BaMgBi2 (P4/nmm)

The starting structure is a calculated one from the Alexandria database (agm003631852).

The geometry is from PBEsol (our DFT code, 420 eV cutoff) under symmetry constraints. Values from the machine-learned potential MACE-MPA-0 follow a separate relaxation.

Computing times, on virtual CPUs of a shared AMD EPYC server
Method | k-points | One run
PBEsol (our DFT code) | 5×5×2 | 19 s on 1 CPU
TASK (VASP) | 5×5×2 | not given
r2SCAN (GPAW) | 5×5×2 | not given
HSE06 (VASP) | 3×3×1 | not given
MACE-MPA-0 | n/a | under 1 s on 1 CPU
One run is the wall time to compute the 8-atom cell from scratch, at fixed geometry with those k-points, plus any analysis of its bands, orbitals and charges, which differs between methods.

Property | PBEsol | MACE-MPA-0
Formation energy (eV/atom) | −0.675 | −0.645
Volume per atom (Å³) | 33.19 | 35.37
Highest TO phonon at Γ (cm⁻¹) | 251 | 238

It has no band gap in PBEsol.

At 0 K, PBEsol finds it unstable, with imaginary vibration at the zone centre (down to 81i cm⁻¹).

The crystal is tetragonal, P4/nmm (No. 129, origin choice 1), with a = 4.658 Å, c = 12.237 Å. Its sites are Mg 2a (0, 0, 0); Ba 2c (1/2, 0, 0.2718); Bi 2b (0, 0, 1/2), 2c (0, 1/2, 0.1502).